Crystal record: CuBSi4N4 (P-43m)

CuBSi4N4 was derived from CuBC4N4 (P-43m) by replacing C by Si.

HSE06: hybrid DFT (VASP), gave the structure
r2SCAN: meta-GGA DFT (VASP), relaxed for itself
PET-MAD-S 1.6+D3(BJ): machine-learned potential, relaxed for itself
SCAN: meta-GGA DFT (GPAW), at the HSE06 geometry

Computing times, on virtual CPUs of a shared Intel Xeon server
Method | k-points | One run
HSE06 (VASP) | 4×4×4 | not given
r2SCAN (VASP) | 4×4×4 | not given
SCAN (GPAW) | 4×4×4 | 5.3 min on 2 CPUs
v2-sregTM (VASP) | 4×4×4 | not given
CAM-B3LYP (VASP) | 2×2×2 | not given
PET-MAD-S 1.6+D3(BJ) | n/a | under 1 s on 1 CPU
One run is the wall time to compute the 10-atom cell from scratch, at fixed geometry with those k-points, plus any analysis of its bands, orbitals and charges, which differs between methods. Semilocal runs correct the energies, forces and stresses of HSE06 (VASP) for a coarse k-mesh, and a single run's time leaves them out.

A machine-learned potential finds that this structure, once disturbed, distorts and gains at least 1188 meV per atom.

Method | Band gap (eV) | Formation energy (eV/atom) | Volume per atom (Å³) | Highest TO phonon at Γ (cm⁻¹)
HSE06 | 0.90 | 1.291 | 25.06 | n/a
r2SCAN | 0.25 | 1.142 | 24.56 | n/a
PET-MAD-S 1.6+D3(BJ) | n/a | 1.099 | 23.69 | 1349
SCAN | 0.26 | n/a | n/a | n/a

In HSE06 the gap is indirect. CAM-B3LYP typically makes a semiconductor's gap 2.5 eV too wide. The hybrid CAM-B3LYP in the program VASP disagrees on the band gap, giving 3.29 eV.

At 0 K, PBEsol in the program GPAW finds it unstable, with imaginary vibration at the zone centre (down to 95i cm⁻¹). In HSE06 it is unstable against its elements.

The crystal is cubic (P-43m). Its primitive cell in extended XYZ format, in Å:
10
Lattice="6.3048 0 0 0 6.3048 0 0 0 6.3048" pbc="T T T"
B 3.152 3.152 3.152
Si 2.007 2.007 2.007
Si 2.007 4.298 4.298
Si 4.298 4.298 2.007
Si 4.298 2.007 4.298
N 1.112 1.112 1.112
N 1.112 5.193 5.193
N 5.193 5.193 1.112
N 5.193 1.112 5.193
Cu 0 0 0

Cu has 4 N at 1.93 Å.